Relaxed structures from a DFT study of In on Be's site in BeO (P63mc)

They can include metastable forms, forms that only their symmetry keeps from distorting, and reference structures, such as a clean host or a free molecule. Many lattices were held, and may come from another functional.

A supercell with the defect (35 Be, 1 In and 36 O atoms, charge -1), relaxed in r2SCAN:
72
Lattice="8.0785 0 0 4.0393 6.9962 0 0 0 8.7474" pbc="T T T"
In 8.079 1.558 0.137
O 4.04 3.89 1.643
O 2.693 1.548 1.668
O 5.388 1.548 1.668
O 6.742 3.894 1.668
O 9.417 3.894 1.668
O 5.395 6.228 1.668
O 8.08 6.222 1.655
O 10.765 6.228 1.668
Be 4.04 0.778 2.191
Be 2.687 3.109 2.179
Be 5.394 3.109 2.179
Be 6.736 5.446 2.191
Be 9.423 5.446 2.191
Be 4.04 5.453 2.179
Be 1.382 0.761 2.321
Be 6.699 0.761 2.321
Be 8.08 3.153 2.321
O 8.08 1.558 2.469
O 4.04 0.776 3.832
O 2.697 3.115 3.824
O 5.383 3.115 3.824
O 4.04 5.441 3.824
O 6.738 5.447 3.832
O 9.422 5.448 3.832
O 1.466 0.712 3.967
O 6.614 0.712 3.967
O 8.08 3.25 3.967
Be 8.08 1.558 4.164
Be 2.734 1.561 4.394
Be 5.347 1.561 4.394
Be 4.04 3.89 4.364
Be 6.711 3.923 4.394
Be 9.449 3.923 4.394
Be 5.404 6.186 4.394
Be 8.08 6.222 4.378
Be 10.755 6.186 4.394
O 2.738 1.591 6
O 5.343 1.591 6
O 8.08 1.558 6.046
O 4.04 3.89 6.02
O 6.683 3.912 6
O 9.476 3.912 6
O 5.381 6.168 6
O 8.08 6.222 6.039
O 10.779 6.168 6
Be 1.39 0.756 6.452
Be 6.69 0.756 6.451
Be 8.08 3.162 6.451
Be 4.04 0.791 6.58
Be 2.702 3.117 6.555
Be 5.379 3.117 6.555
Be 4.04 5.436 6.555
Be 6.724 5.44 6.58
Be 9.435 5.44 6.58
O 1.652 0.605 7.997
O 6.429 0.605 7.997
O 8.08 3.464 7.997
O 4.04 0.79 8.233
O 2.694 3.113 8.212
O 5.387 3.113 8.212
O 4.04 5.445 8.212
O 6.725 5.44 8.233
O 9.434 5.44 8.233
Be 2.722 1.533 8.729
Be 5.359 1.533 8.729
Be 4.04 3.89 8.742
Be 6.741 3.927 8.729
Be 9.418 3.927 8.729
Be 5.422 6.21 8.729
Be 8.08 6.222 8.744
Be 10.737 6.21 8.729

A supercell with the defect (95 Be, 1 In and 96 O atoms, charge -1), relaxed in r2SCAN:
192
Lattice="10.7714 0 0 5.3857 9.3283 0 0 0 13.1211" pbc="T T T"
Be 5.386 1.561 0.012
Be 8.073 6.216 0.012
Be 13.469 6.216 0.012
In 10.772 1.555 0.123
O 2.699 1.544 1.668
O 8.071 1.544 1.668
O 5.385 1.56 1.666
O 4.036 3.885 1.655
O 6.735 3.885 1.655
O 9.43 3.898 1.67
O 12.112 3.898 1.669
O 5.386 6.222 1.655
O 8.074 6.216 1.667
O 10.771 6.221 1.659
O 13.469 6.216 1.666
O 9.427 8.549 1.659
O 12.115 8.549 1.659
O 14.798 8.55 1.668
O 6.744 8.55 1.669
Be 4.045 0.777 2.199
Be 6.726 0.778 2.199
Be 2.682 3.103 2.193
Be 5.386 3.111 2.19
Be 8.09 3.103 2.193
Be 4.04 5.442 2.19
Be 6.732 5.441 2.19
Be 9.422 5.446 2.199
Be 12.121 5.447 2.199
Be 5.386 7.787 2.193
Be 8.081 7.769 2.199
Be 10.771 7.774 2.19
Be 13.461 7.769 2.199
Be 1.388 0.754 2.326
Be 9.384 0.754 2.325
Be 10.772 3.157 2.326
O 10.771 1.555 2.449
O 5.386 3.112 3.843
O 4.042 5.441 3.843
O 6.73 5.44 3.843
O 10.771 7.774 3.844
O 4.062 0.776 3.853
O 6.709 0.776 3.853
O 2.691 3.108 3.856
O 8.081 3.108 3.856
O 9.415 5.462 3.853
O 12.128 5.462 3.853
O 5.386 7.777 3.856
O 8.091 7.755 3.853
O 13.452 7.755 3.853
O 1.472 0.705 3.97
O 9.3 0.705 3.969
O 10.772 3.255 3.97
Be 10.771 1.554 4.173
Be 2.729 1.549 4.424
Be 8.042 1.548 4.424
Be 5.385 1.555 4.379
Be 4.039 3.887 4.374
Be 6.732 3.887 4.374
Be 9.412 3.92 4.424
Be 12.13 3.921 4.424
Be 5.385 6.219 4.374
Be 8.078 6.219 4.379
Be 10.771 6.223 4.379
Be 13.464 6.219 4.379
Be 6.755 8.523 4.424
Be 9.428 8.549 4.379
Be 12.114 8.548 4.379
Be 14.787 8.523 4.424
O 5.385 1.558 6.031
O 10.771 1.554 6.026
O 4.046 3.891 6.025
O 6.725 3.891 6.025
O 5.385 6.21 6.025
O 8.075 6.217 6.032
O 10.771 6.222 6.03
O 13.467 6.217 6.031
O 9.427 8.549 6.03
O 12.115 8.549 6.03
O 2.714 1.564 6.06
O 8.057 1.564 6.06
O 9.406 3.9 6.06
O 12.136 3.9 6.06
O 6.734 8.528 6.06
O 14.808 8.527 6.06
Be 1.332 0.786 6.542
Be 9.439 0.786 6.542
Be 10.772 3.093 6.542
Be 4.046 0.776 6.57
Be 6.725 0.776 6.57
Be 2.705 3.117 6.568
Be 5.386 3.111 6.56
Be 8.067 3.117 6.568
Be 4.041 5.441 6.56
Be 6.731 5.441 6.56
Be 9.423 5.449 6.57
Be 12.12 5.449 6.57
Be 5.386 7.76 6.568
Be 8.084 7.769 6.57
Be 10.771 7.774 6.566
Be 13.459 7.769 6.57
O 1.348 0.777 8.209
O 4.05 0.77 8.208
O 6.721 0.77 8.208
O 9.424 0.777 8.209
O 2.708 3.118 8.199
O 5.386 3.11 8.211
O 8.064 3.118 8.199
O 10.772 3.111 8.209
O 4.04 5.442 8.211
O 6.732 5.441 8.211
O 9.426 5.455 8.208
O 12.117 5.455 8.208
O 5.386 7.757 8.199
O 8.091 7.768 8.208
O 10.771 7.774 8.218
O 13.452 7.768 8.208
Be 2.705 1.561 8.717
Be 5.385 1.554 8.749
Be 8.066 1.561 8.717
Be 10.771 1.555 8.744
Be 4.043 3.889 8.748
Be 6.728 3.889 8.748
Be 9.413 3.894 8.717
Be 12.129 3.894 8.717
Be 5.385 6.214 8.748
Be 8.079 6.219 8.748
Be 13.463 6.219 8.749
Be 6.732 8.537 8.717
Be 14.81 8.537 8.717
Be 10.771 6.22 8.752
Be 9.426 8.55 8.752
Be 12.116 8.55 8.752
O 2.728 1.575 10.338
O 8.042 1.575 10.338
O 9.389 3.908 10.338
O 12.153 3.907 10.338
O 6.732 8.509 10.338
O 14.81 8.509 10.338
O 5.385 1.559 10.392
O 10.771 1.554 10.418
O 4.048 3.892 10.397
O 6.723 3.892 10.397
O 5.385 6.208 10.397
O 8.074 6.216 10.392
O 10.771 6.218 10.403
O 13.468 6.216 10.392
O 9.424 8.551 10.403
O 12.118 8.551 10.403
Be 1.418 0.736 10.845
Be 9.353 0.736 10.845
Be 10.771 3.193 10.846
Be 4.047 0.783 10.935
Be 6.725 0.783 10.935
Be 2.696 3.111 10.91
Be 5.386 3.111 10.935
Be 8.075 3.111 10.909
Be 4.041 5.441 10.935
Be 6.731 5.441 10.935
Be 9.416 5.446 10.935
Be 12.127 5.445 10.935
Be 5.386 7.77 10.909
Be 8.078 7.764 10.935
Be 10.771 7.774 10.941
Be 13.465 7.764 10.935
O 1.696 0.575 12.377
O 9.077 0.576 12.377
O 10.771 3.514 12.378
O 4.103 0.781 12.591
O 6.669 0.781 12.591
O 2.692 3.109 12.572
O 5.386 3.117 12.589
O 8.079 3.109 12.572
O 4.046 5.438 12.589
O 6.726 5.438 12.59
O 9.39 5.496 12.591
O 12.153 5.495 12.591
O 8.108 7.716 12.591
O 13.435 7.717 12.591
O 5.385 7.775 12.572
O 10.771 7.774 12.588
Be 2.752 1.525 13.101
Be 8.019 1.525 13.101
Be 4.037 3.886 13.119
Be 6.734 3.886 13.119
Be 9.42 3.953 13.101
Be 12.122 3.953 13.101
Be 5.386 6.221 13.119
Be 10.771 6.228 13.118
Be 6.787 8.514 13.101
Be 9.432 8.546 13.118
Be 12.11 8.546 13.118
Be 14.755 8.514 13.101

A supercell with the defect (35 Be, 1 In and 36 O atoms, charge -1), relaxed in HSE06 with r2SCAN's correction to the forces for the k-mesh:
72
Lattice="8.0527 0 0 4.0263 6.9738 0 0 0 8.7199" pbc="T T T"
Be 4.027 3.873 -0.001
Be 8.054 6.198 0
In 8.054 1.549 0.14
O 4.028 3.873 1.642
O 2.685 1.539 1.666
O 5.371 1.539 1.666
O 6.721 3.877 1.666
O 9.387 3.877 1.666
O 5.378 6.203 1.666
O 8.054 6.198 1.653
O 10.73 6.203 1.666
Be 4.025 0.772 2.188
Be 2.676 3.097 2.176
Be 5.373 3.097 2.176
Be 4.025 5.433 2.176
Be 6.712 5.427 2.188
Be 9.39 5.427 2.188
Be 1.375 0.756 2.317
Be 6.675 0.756 2.317
Be 8.051 3.14 2.317
O 8.054 1.548 2.471
O 4.024 0.771 3.823
O 2.686 3.103 3.816
O 5.363 3.103 3.816
O 4.025 5.422 3.816
O 6.713 5.428 3.823
O 9.389 5.428 3.823
O 1.459 0.708 3.958
O 6.59 0.708 3.959
O 8.051 3.238 3.959
Be 8.054 1.549 4.154
Be 2.726 1.553 4.383
Be 5.329 1.553 4.383
Be 4.027 3.873 4.355
Be 6.688 3.906 4.383
Be 9.42 3.906 4.383
Be 5.386 6.16 4.383
Be 8.054 6.198 4.369
Be 10.721 6.161 4.383
O 8.054 1.548 6.028
O 2.73 1.581 5.985
O 5.326 1.581 5.985
O 4.028 3.873 6.005
O 6.662 3.895 5.985
O 9.446 3.895 5.985
O 5.364 6.144 5.985
O 10.745 6.144 5.985
O 8.054 6.198 6.023
Be 1.384 0.751 6.43
Be 6.666 0.751 6.43
Be 8.051 3.151 6.43
Be 2.691 3.105 6.539
Be 5.359 3.105 6.539
Be 4.025 5.416 6.539
Be 4.025 0.786 6.564
Be 6.701 5.421 6.564
Be 9.402 5.421 6.564
O 1.639 0.604 7.976
O 6.409 0.603 7.975
O 8.051 3.447 7.975
O 4.024 0.785 8.211
O 2.682 3.101 8.191
O 5.366 3.101 8.191
O 4.024 5.426 8.191
O 6.701 5.421 8.211
O 9.4 5.421 8.211
Be 2.712 1.525 8.708
Be 5.343 1.525 8.708
Be 6.718 3.908 8.708
Be 9.389 3.908 8.708
Be 5.403 6.186 8.708
Be 10.704 6.186 8.708

A supercell with the defect (35 Be, 1 In and 36 O atoms, charge -1), relaxed in PBEsol with r2SCAN's correction to the forces for the k-mesh:
72
Lattice="8.0834 0 0 4.0417 7.0004 0 0 0 8.7516" pbc="T T T"
Be 4.043 3.888 -0.001
Be 8.085 6.221 -0.001
In 8.083 1.555 0.15
O 4.043 3.888 1.648
O 2.695 1.545 1.671
O 5.392 1.545 1.671
O 6.746 3.891 1.671
O 9.423 3.891 1.672
O 5.398 6.227 1.671
O 8.085 6.221 1.658
O 10.772 6.227 1.672
Be 4.04 0.775 2.195
Be 2.686 3.109 2.183
Be 5.393 3.109 2.183
Be 6.738 5.448 2.195
Be 9.425 5.448 2.195
Be 4.04 5.454 2.183
Be 1.383 0.758 2.324
Be 6.698 0.758 2.324
Be 8.082 3.155 2.324
O 8.086 1.554 2.467
O 4.04 0.774 3.836
O 2.697 3.115 3.829
O 5.383 3.115 3.829
O 4.04 5.442 3.829
O 6.739 5.449 3.836
O 9.424 5.449 3.836
O 1.463 0.712 3.971
O 6.617 0.712 3.971
O 8.081 3.249 3.971
Be 8.085 1.554 4.187
Be 2.737 1.56 4.398
Be 5.349 1.56 4.398
Be 4.043 3.888 4.372
Be 6.712 3.921 4.398
Be 9.457 3.921 4.398
Be 5.406 6.183 4.398
Be 8.085 6.221 4.386
Be 10.763 6.183 4.398
O 2.74 1.587 6.007
O 5.347 1.587 6.007
O 8.085 1.554 6.034
O 4.043 3.888 6.027
O 6.687 3.909 6.007
O 9.483 3.909 6.007
O 5.384 6.167 6.007
O 8.085 6.221 6.046
O 10.786 6.167 6.007
Be 1.387 0.755 6.452
Be 6.693 0.755 6.452
Be 8.082 3.161 6.452
Be 4.04 0.788 6.591
Be 2.701 3.117 6.564
Be 5.379 3.117 6.564
Be 4.04 5.437 6.564
Be 6.727 5.441 6.591
Be 9.437 5.442 6.591
O 1.646 0.606 8.004
O 6.431 0.604 8.003
O 8.082 3.463 8.003
O 4.039 0.789 8.243
O 2.694 3.113 8.221
O 5.386 3.113 8.221
O 4.04 5.445 8.221
O 6.726 5.442 8.243
O 9.437 5.441 8.243
Be 2.72 1.534 8.741
Be 5.366 1.534 8.741
Be 6.743 3.919 8.741
Be 9.426 3.919 8.741
Be 5.42 6.211 8.741
Be 10.749 6.211 8.741
